CdHg4S3Te2 (Cm)

CdHg4S3Te2 was derived from CdHg4Se3Te2 (Cm; itself made from HgSe by substitution) by replacing Se by S.

How was it computed?
The geometry is from r2SCAN (500 eV cutoff) under symmetry constraints. Values from the hybrid HSE06 and PBEsol follow a separate relaxation.

Computing times, on virtual CPUs of a shared AMD EPYC server
Method | k-points | One run
r2SCAN | 6×6×6 | 3.1 min on 2 CPUs
PBEsol | 6×6×6 | 2.7 min on 1 CPU
r2SCAN+D3(BJ)-ATM+SOC | 6×6×6 | 2.6 min on 6 CPUs
HSE06 | 4×4×4 | 1.7 min on 4 CPUs
B3LYP | 4×4×4 | 91 s on 4 CPUs
One run is the wall time to compute the 10-atom cell from scratch, at fixed geometry with those k-points, plus any analysis of its bands, orbitals and charges, which differs between methods. Semilocal runs correct the energies, forces and stresses of HSE06 and B3LYP for a coarse k-mesh, and a single run's time leaves them out.

Spin-orbit coupling is left out of the properties listed below, though the crystal holds Hg and Te. The formation energy's elemental references include the S8 molecule. The HSE06 k-mesh is coarse, which can put its gap about 0.1 eV off.

Where are the atoms?
The crystal is monoclinic (Cm). Its primitive cell in extended XYZ format, in Å:
10
Lattice="0 -4.3923 0 -7.2655 2.1961 0.0423 -1.927 2.1961 -9.2062" pbc="T T T"
S -7.174 2.196 -5.035
S -3.99 0 -3.395
S -3.191 -2.196 -6.691
Cd -2.116 2.196 -8.977
Te -0.752 -2.196 -1.428
Te -6.565 0 -8.706
Hg -6.535 0 -3.772
Hg -5.704 2.196 -7.19
Hg -3.503 -2.196 -2.088
Hg -2.429 0 -5.474

Cd has 1 S at 2.53 and 3 Te at 2.81 to 2.83 Å.

What does the calculation predict?
Band gap (eV): r2SCAN gives 0.00, HSE06 gives 0.21, PBEsol gives 0.00
Formation energy (eV/atom): r2SCAN gives −0.278, HSE06 gives −0.310, PBEsol gives −0.215
Volume per atom (Å³): r2SCAN gives 29.41, HSE06 gives 29.35, PBEsol gives 28.60
Bulk modulus (GPa): PBEsol gives 51
Shear modulus (GPa): PBEsol gives 15
Debye temperature from elasticity (K): PBEsol gives 155

It has no band gap in r2SCAN.

What is known of its stability?
At 0 K, r2SCAN finds no imaginary vibration at the zone centre, though the machine-learned potential SevenNet-l3i5 finds a vibration that is very soft or unstable.